Trigonal Cd3Zn3SSe5 from first principles

The starting structure is that of CdSe (P6_3mc), with 1/2 of the Cd replaced by Zn and 1/6 of the Se replaced by S in one ordered arrangement.

How was it computed?
PBE: plane-wave DFT (our DFT code), gave the structure
HSEsol: hybrid DFT (our DFT code), at the PBE geometry
PET-OMAD-S: machine-learned potential, relaxed for itself

Computing times, on virtual CPUs of a shared Intel Xeon (Granite Rapids) server
Method | k-points | One run
PBE (our DFT code) | 7×7×1 | 2 min on 1 CPU
LAK (VASP) | 7×7×1 | not given
HSEsol (our DFT code) | 4×4×1 | 3.4 min on 2 CPUs
PET-OMAD-S | n/a | under 1 s on 1 CPU
One run is the wall time to compute the 12-atom cell from scratch, at fixed geometry with those k-points, plus any analysis of its bands, orbitals and charges, which differs between methods.

The formation energy's elemental references include the S8 molecule.

Where are the atoms?
data_Cd3Zn3SSe5
_symmetry_space_group_name_H-M 'P3m1'
_symmetry_Int_Tables_number 156
_cell_length_a 4.174
_cell_length_b 4.174
_cell_length_c 20.662
_cell_angle_alpha 90
_cell_angle_beta 90
_cell_angle_gamma 120
loop_
_atom_site_label
_atom_site_fract_x
_atom_site_fract_y
_atom_site_fract_z
S1 0.3333 0.6667 0.457
Zn1 0.3333 0.6667 0.343
Zn2 0.3333 0.6667 0.6667
Zn3 0.6667 0.3333 0.8244
Se1 0.6667 0.3333 0.3051
Se2 0.3333 0.6667 0.1244
Se3 0.6667 0.3333 0.6289
Se4 0.6667 0.3333 0.9445
Se5 0.3333 0.6667 0.7872
Cd1 0.6667 0.3333 0.1758
Cd2 0.6667 0.3333 0.4992
Cd3 0.3333 0.6667 0.9955

What is known of its stability?
At 0 K, PBE finds no imaginary vibration at the zone centre.

What does the calculation predict?
Property | Method and value
Band gap (eV) | PBE gives 0.65, HSEsol gives 1.51
Formation energy (eV/atom) | PBE gives −0.655, PET-OMAD-S gives −0.614
Volume per atom (Å³) | PBE gives 25.97, PET-OMAD-S gives 24.63
Bulk modulus (GPa) | PBE gives 51, PET-OMAD-S gives 57

In PBE the gap is direct; the valence edge is mainly Se p; the conduction edge is mainly Cd s, Zn s and Se s.